Relaxed structures: Ba2MgSn6

Films of Ba2MgSn6 with (11-20) faces were cut to different thicknesses. Each has the bulk's composition, and bare surfaces. Indices refer to the conventional cell of the ordered crystal (P-3m1). The in-plane lattice was held at the bulk's, and all atoms relaxed.

Ba2MgSn6 (P-3m1), relaxed in PBEsol:
{"group": "P-3m1", "cell": {"a": 6.941, "c": 6.3}, "sites": [["Ba", "2d", "1/3", "2/3", 0.8405], ["Mg", "1a", 0, 0, 0], ["Sn", "6i", 0.1813, 0.3627, 0.335]]}

Ba2MgSn6 (P-3m1), relaxed in r2SCAN+D3(BJ)-ATM:
{"group": "P-3m1", "cell": {"a": 6.997, "c": 6.339}, "sites": [["Ba", "2d", "1/3", "2/3", 0.842], ["Mg", "1a", 0, 0, 0], ["Sn", "6i", 0.1813, 0.3627, 0.3367]]}

The (11-20) surface of Ba2MgSn6 (P-3m1), 6.9 Å film, relaxed in r2SCAN:
18
Lattice="6.3712 0 0 0 12.1928 0 0 0 19.6329" pbc="T T F"
Sn 4.175 1.085 6.689
Sn 2.196 11.107 6.689
Ba 0.957 2.11 7.872
Ba 5.414 10.082 7.872
Sn 4.251 3.991 8.174
Sn 2.12 8.202 8.174
Mg 0 6.096 8.521
Sn 4.283 1.316 9.633
Sn 2.089 10.876 9.633
Sn 2.089 4.78 9.999
Sn 4.283 7.413 9.999
Mg 0 0 11.112
Sn 2.12 2.105 11.459
Sn 4.251 10.088 11.459
Ba 5.414 3.986 11.76
Ba 0.957 8.207 11.76
Sn 2.196 5.011 12.944
Sn 4.175 7.182 12.944

The (11-20) surface of Ba2MgSn6 (P-3m1), 6.9 Å film, relaxed in PBEsol:
18
Lattice="6.3002 0 0 0 12.0214 0 0 0 19.6329" pbc="T T F"
Sn 4.165 1.052 6.702
Sn 2.135 10.97 6.702
Ba 0.962 2.048 8.05
Sn 4.117 3.861 8.028
Sn 2.183 8.161 8.028
Ba 5.338 9.973 8.05
Mg 0 6.011 8.398
Sn 4.187 1.148 9.672
Sn 2.113 10.873 9.672
Sn 2.113 4.862 9.96
Sn 4.187 7.159 9.96
Mg 0 0 11.235
Sn 2.183 2.15 11.605
Ba 5.338 3.963 11.583
Ba 0.962 8.059 11.583
Sn 4.117 9.871 11.605
Sn 2.135 4.959 12.931
Sn 4.165 7.062 12.931

The (11-20) surface of Ba2MgSn6 (P-3m1), 6.9 Å film, relaxed in r2SCAN+D3(BJ)-ATM:
18
Lattice="6.3393 0 0 0 12.1186 0 0 0 19.6329" pbc="T T F"
Sn 4.159 1.083 6.676
Sn 2.181 11.036 6.676
Ba 0.954 2.103 7.897
Ba 5.385 10.016 7.897
Sn 4.213 3.965 8.152
Sn 2.127 8.153 8.152
Mg 0 6.059 8.509
Sn 4.251 1.273 9.627
Sn 2.088 10.845 9.627
Sn 2.088 4.786 10.006
Sn 4.251 7.333 10.006
Mg 0 0 11.124
Sn 2.127 2.094 11.481
Sn 4.213 10.025 11.481
Ba 5.385 3.957 11.736
Ba 0.954 8.162 11.736
Sn 2.181 4.977 12.957
Sn 4.159 7.142 12.957

The (11-20) surface of Ba2MgSn6 (P-3m1), 10.4 Å film, relaxed in r2SCAN:
27
Lattice="6.3712 0 0 0 12.1928 0 0 0 23.1007" pbc="T T F"
Sn 4.249 1.063 6.671
Sn 2.123 11.13 6.671
Sn 4.234 3.923 7.965
Sn 2.138 8.27 7.965
Ba 1.068 2.048 8.081
Ba 5.303 10.145 8.081
Mg 0 6.096 8.368
Sn 4.422 1.314 9.605
Sn 1.95 10.879 9.605
Sn 2.26 4.944 9.945
Sn 4.111 7.249 9.945
Mg 0 0 11.55
Sn 2.299 1.996 11.55
Ba 5.502 4.095 11.55
Ba 0.87 8.097 11.55
Sn 4.073 10.197 11.55
Sn 2.26 4.944 13.155
Sn 4.111 7.249 13.155
Sn 4.422 1.314 13.496
Sn 1.95 10.879 13.496
Mg 0 6.096 14.733
Ba 1.068 2.048 15.02
Ba 5.303 10.145 15.02
Sn 4.234 3.923 15.136
Sn 2.138 8.27 15.136
Sn 4.249 1.063 16.43
Sn 2.123 11.13 16.43

The (11-20) surface of Ba2MgSn6 (P-3m1), 10.4 Å film, relaxed in PBEsol:
27
Lattice="6.3002 0 0 0 12.0214 0 0 0 23.1007" pbc="T T F"
Sn 4.209 1.049 6.702
Sn 2.092 10.973 6.702
Sn 4.182 3.854 8.002
Sn 2.118 8.167 8.002
Ba 1.041 2.023 8.144
Ba 5.259 9.998 8.144
Mg 0 6.011 8.364
Sn 4.334 1.223 9.639
Sn 1.966 10.799 9.639
Sn 2.212 4.876 9.962
Sn 4.088 7.145 9.962
Mg 0 0 11.55
Sn 2.229 2.034 11.55
Ba 5.405 4.034 11.55
Ba 0.895 7.987 11.55
Sn 4.071 9.987 11.55
Sn 2.212 4.876 13.139
Sn 4.088 7.145 13.139
Sn 4.334 1.223 13.462
Sn 1.966 10.799 13.462
Mg 0 6.011 14.737
Ba 1.041 2.023 14.957
Ba 5.259 9.998 14.957
Sn 4.182 3.854 15.098
Sn 2.118 8.167 15.098
Sn 4.209 1.049 16.399
Sn 2.092 10.973 16.399

The (11-20) surface of Ba2MgSn6 (P-3m1), 10.4 Å film, relaxed in r2SCAN+D3(BJ)-ATM:
27
Lattice="6.3393 0 0 0 12.1186 0 0 0 23.1007" pbc="T T F"
Sn 4.234 1.06 6.679
Sn 2.106 11.059 6.679
Sn 4.212 3.903 7.974
Sn 2.127 8.216 7.974
Ba 1.059 2.04 8.094
Ba 5.28 10.078 8.094
Mg 0 6.059 8.369
Sn 4.393 1.292 9.615
Sn 1.947 10.827 9.615
Sn 2.242 4.914 9.95
Sn 4.098 7.205 9.95
Mg 0 0 11.55
Sn 2.272 1.999 11.55
Ba 5.466 4.071 11.55
Ba 0.873 8.048 11.55
Sn 4.067 10.119 11.55
Sn 2.242 4.914 13.151
Sn 4.098 7.205 13.151
Sn 4.393 1.292 13.486
Sn 1.947 10.827 13.486
Mg 0 6.059 14.732
Ba 1.059 2.04 15.007
Ba 5.28 10.078 15.007
Sn 4.212 3.903 15.126
Sn 2.127 8.216 15.126
Sn 4.234 1.06 16.422
Sn 2.106 11.059 16.422

The (11-20) surface of Ba2MgSn6 (P-3m1), 13.9 Å film, relaxed in r2SCAN:
36
Lattice="6.3712 0 0 0 12.1928 0 0 0 26.5685" pbc="T T F"
Sn 4.23 1.075 6.643
Sn 2.141 11.118 6.643
Ba 1.04 2.056 8.013
Sn 4.236 3.896 7.978
Sn 2.135 8.297 7.978
Ba 5.331 10.137 8.013
Mg 0 6.096 8.391
Sn 4.402 1.291 9.595
Sn 1.969 10.902 9.595
Sn 2.239 4.953 9.919
Sn 4.133 7.24 9.919
Mg 0 0 11.472
Sn 2.205 2.091 11.481
Sn 4.166 10.102 11.481
Ba 5.41 4.067 11.625
Ba 0.962 8.126 11.625
Sn 2.164 4.985 13.093
Sn 4.208 7.207 13.093
Sn 4.208 1.111 13.476
Sn 2.164 11.082 13.476
Ba 0.962 2.03 14.944
Ba 5.41 10.163 14.944
Sn 4.166 4.005 15.088
Mg 0 6.096 15.097
Sn 2.205 8.187 15.088
Sn 4.133 1.144 16.649
Sn 2.239 11.049 16.649
Sn 1.969 4.805 16.974
Sn 4.402 7.387 16.974
Mg 0 0 18.177
Sn 2.135 2.2 18.59
Ba 5.331 4.041 18.556
Ba 1.04 8.152 18.556
Sn 4.236 9.993 18.59
Sn 2.141 5.022 19.926
Sn 4.23 7.171 19.926

The (11-20) surface of Ba2MgSn6 (P-3m1), 13.9 Å film, relaxed in PBEsol:
36
Lattice="6.3002 0 0 0 12.0214 0 0 0 26.5685" pbc="T T F"
Sn 4.204 1.047 6.69
Sn 2.096 10.974 6.69
Sn 4.184 3.822 8.028
Sn 2.116 8.2 8.028
Ba 1.027 2.025 8.103
Ba 5.273 9.996 8.103
Mg 0 6.011 8.403
Sn 4.334 1.208 9.646
Sn 1.966 10.813 9.646
Sn 2.197 4.883 9.959
Sn 4.103 7.138 9.959
Mg 0 0 11.537
Sn 2.158 2.088 11.512
Sn 4.142 9.933 11.512
Ba 5.337 4.006 11.628
Ba 0.964 8.015 11.628
Sn 2.122 4.915 13.099
Sn 4.178 7.107 13.099
Sn 4.178 1.096 13.47
Sn 2.122 10.925 13.47
Ba 0.964 2.004 14.941
Ba 5.337 10.017 14.941
Mg 0 6.011 15.032
Sn 4.142 3.922 15.056
Sn 2.158 8.099 15.056
Sn 4.103 1.128 16.61
Sn 2.197 10.894 16.61
Sn 1.966 4.802 16.922
Sn 4.334 7.219 16.922
Mg 0 0 18.166
Sn 2.116 2.189 18.541
Ba 5.273 3.986 18.465
Ba 1.027 8.036 18.465
Sn 4.184 9.832 18.541
Sn 2.096 4.963 19.878
Sn 4.204 7.058 19.878

The (11-20) surface of Ba2MgSn6 (P-3m1), 13.9 Å film, relaxed in r2SCAN+D3(BJ)-ATM:
36
Lattice="6.3393 0 0 0 12.1186 0 0 0 26.5685" pbc="T T F"
Sn 4.216 1.069 6.656
Sn 2.124 11.049 6.656
Ba 1.035 2.05 8.031
Sn 4.212 3.882 7.993
Sn 2.127 8.237 7.993
Ba 5.305 10.069 8.031
Mg 0 6.059 8.401
Sn 4.377 1.276 9.608
Sn 1.962 10.843 9.608
Sn 2.219 4.923 9.94
Sn 4.12 7.195 9.94
Mg 0 0 11.481
Sn 2.186 2.085 11.487
Sn 4.153 10.034 11.487
Ba 5.382 4.044 11.631
Ba 0.957 8.075 11.631
Sn 2.147 4.956 13.103
Sn 4.192 7.163 13.103
Sn 4.192 1.104 13.465
Sn 2.147 11.015 13.465
Ba 0.957 2.015 14.937
Ba 5.382 10.103 14.937
Sn 4.153 3.974 15.081
Mg 0 6.059 15.088
Sn 2.186 8.144 15.081
Sn 4.12 1.136 16.629
Sn 2.219 10.982 16.629
Sn 1.962 4.783 16.96
Sn 4.377 7.335 16.96
Mg 0 0 18.168
Ba 5.305 4.009 18.537
Ba 1.035 8.109 18.537
Sn 2.127 2.178 18.576
Sn 4.212 9.941 18.576
Sn 2.124 4.99 19.912
Sn 4.216 7.129 19.912
